Monoclinic Cu2BiSbTe4 from first principles

This crystal was derived from Cu2BiSbS4 (P21/m; itself made from CuSbS2 by substitution) by replacing S by Te.

We optimised the atoms and lattice with plane-wave PBE+D3(BJ) in VASP, keeping the symmetry. We then ran the hybrid HSE06 (VASP) and r2SCAN+D3(BJ) (GPAW) on the result.

Computing times, on virtual CPUs of a shared server
Method | k-points | One run
PBE+D3(BJ) (VASP) | 3×5×2 | not given
r2SCAN+D3(BJ) (GPAW) | 3×5×2 | 17 min on 8 CPUs
HSE06 (VASP) | 2×3×1 | not given
One run is the wall time to compute the 16-atom cell from scratch, at fixed geometry with those k-points, plus any analysis of its bands, orbitals and charges, which differs between methods.

The HSE06 k-mesh misses a band edge, which was reached by a step of 0.42 eV along the PBE+D3(BJ) bands. Spin-orbit coupling is left out of the properties listed below, though the crystal holds Bi and Te.

Property | Method and value
Band gap (eV) | PBE+D3(BJ) gives 0.16, HSE06 gives 0.51, r2SCAN+D3(BJ) gives 0.31
Formation energy (eV/atom) | PBE+D3(BJ) gives −0.040
Volume per atom (Å³) | PBE+D3(BJ) gives 28.55

The machine-learned potential SevenNet-0+D3(BJ) has no result, as it relaxes the crystal to another structure.

The crystal is monoclinic, P21/m (No. 11), with a = 6.839 Å, b = 4.312 Å, c = 15.489 Å, β = 90.3°. Its sites are Te 2e (0.383, 3/4, 0.0980), 2e (0.124, 1/4, 0.6031), 2e (0.893, 1/4, 0.1694), 2e (0.392, 1/4, 0.3259); Cu 2e (0.763, 1/4, 0.3235), 2e (0.265, 1/4, 0.1698); Sb 2e (0.217, 1/4, 0.9525); Bi 2e (0.284, 3/4, 0.4538). Cu has 4 Te at 2.54 to 2.56 Å; Bi has 5 Te at 2.92 to 3.35 Å; Sb has 5 Te at 2.85 to 3.32 Å.